Tetragonal MoReS6 from first principles

The starting structure is that of ReO3 (P4/mbm), with O replaced by S and half of the Re replaced by Mo in one ordered arrangement.

Method
Structure relaxed by PBEsol in the program VASP. Relaxed separately: the machine-learned potential SevenNet-l3i5.

Computing times, on virtual CPUs of a shared Intel Xeon (Granite Rapids) server
Method | k-points | One run
PBEsol (VASP) | 6×6×8 | not given
r2SCAN+SOC (our DFT code) | 6×6×8 | 11 min on 2 CPUs
SevenNet-l3i5 | n/a | under 1 s on 1 CPU
One run is the wall time to compute the 8-atom cell from scratch, at fixed geometry with those k-points, plus any analysis of its bands, orbitals and charges, which differs between methods.

A machine-learned potential finds that this structure, once disturbed, distorts and gains at least 63 meV per atom. The density of states is a broadened average over interpolated bands, and can be 20% or more from the value at the Fermi level itself. The formation energy's elemental references include the S8 molecule. The k-mesh alone can make changes of about 3% in the density of states, so its trend here is hardly resolved.

Properties
Property | PBEsol | SevenNet-l3i5
Formation energy (eV/atom) | −0.249 | −0.060
Volume per atom (Å³) | 20.22 | 21.15
Density of states at E_F (states/eV per atom) | 0.36 | n/a
Highest phonon at Γ (cm⁻¹) | n/a | 385

It has no band gap in PBEsol, and the states at the Fermi level are mainly S p.

Stability
At 0 K, PBEsol in our DFT code finds no imaginary vibration at the zone centre, though SevenNet-l3i5 finds it unstable, with imaginary vibration at the zone centre (down to 133i cm⁻¹).

Structure
The crystal is tetragonal (P4/m). Its primitive cell in extended XYZ format, in Å:
8
Lattice="5.9525 0 0 0 5.9525 0 0 0 4.5653" pbc="T T T"
S 0.747 3.723 2.283
S 3.723 5.205 2.283
S 2.23 0.747 2.283
S 5.205 2.23 2.283
S 2.976 2.976 0
S 0 0 0
Mo 2.976 2.976 2.283
Re 0 0 2.283